TiRe3Pd10Cu2 (Pmmm)

This crystal was derived from Mn2Pd5Cu (I4/mmm) by replacing Mn by Ti, then replacing 75% of the Ti by Re in an ordered pattern.

Method
Structure relaxed by PBEsol in the program VASP. Also run on that structure: r2SCAN (VASP). Relaxed separately: the machine-learned potential SevenNet-l3i5.

Computing times, on virtual CPUs of a shared Intel Xeon server
Method | k-points | One run
PBEsol (VASP) | 6×6×4 | not given
r2SCAN (VASP) | 6×6×4 | not given
SevenNet-l3i5 | n/a | 1 s on 1 CPU
PBEsol+DMFT (w2dynamics) | 6×6×4 | 21 min on 16 CPUs
One run is the wall time to compute the 16-atom cell from scratch, at fixed geometry with those k-points, plus any analysis of its bands, orbitals and charges, which differs between methods. DMFT's k-points and times are for primitive cells, which can have fewer atoms, and one run covers its bands and all the iterations of its loop.

Bulk TiRe3Pd10Cu2 was computed with parallel spins. At its relaxed geometry under PBEsol, one antiparallel start ends within 15 meV per magnetic atom, so the true order is left open.

Properties
Property | PBEsol | SevenNet-l3i5 | r2SCAN
Formation energy (eV/atom) | 0.132 | 0.123 | n/a
Spin moment per atom (μB) | 0.32 | n/a | 0.60
Volume per atom (Å³) | 14.20 | 14.91 | n/a
Bulk modulus (GPa) | n/a | 189 | n/a

It has no band gap in PBEsol, and the states at the Fermi level are mainly Re d and Pd d. Dynamical mean-field theory (PBEsol+DMFT in w2dynamics; U = 9.4 eV and J = 0.98 eV on Cu d; U = 5.1 eV and J = 0.7 eV on Pd d; U = 3.7 eV and J = 0.57 eV on Ti d) describes the paramagnet at 600 K. Such results depend on U and J. The paramagnet is a Fermi liquid. It has a mass enhancement of 1.1 and no large unscreened d moment.

Stability
At 0 K, SevenNet-l3i5 finds it unstable, with imaginary vibration at the zone centre (down to 78i cm⁻¹). In PBEsol it is unstable against its elements.

Structure
The crystal is orthorhombic (Pmmm). Its primitive cell in extended XYZ format, in Å:
16
Lattice="-5.445 0 0 0 -5.4711 0 0 0 7.6259" pbc="T T T"
Re 0 -2.736 0
Re -2.723 0 3.813
Re 0 -2.736 3.813
Ti -2.723 0 0
Cu 0 0 3.813
Cu -2.723 -2.736 0
Pd 0 0 0
Pd -2.723 -2.736 3.813
Pd -4.077 -4.106 1.895
Pd -1.368 -1.365 5.731
Pd -1.368 -4.106 1.895
Pd -4.077 -1.365 5.731
Pd -4.077 -4.106 5.731
Pd -1.368 -1.365 1.895
Pd -4.077 -1.365 1.895
Pd -1.368 -4.106 5.731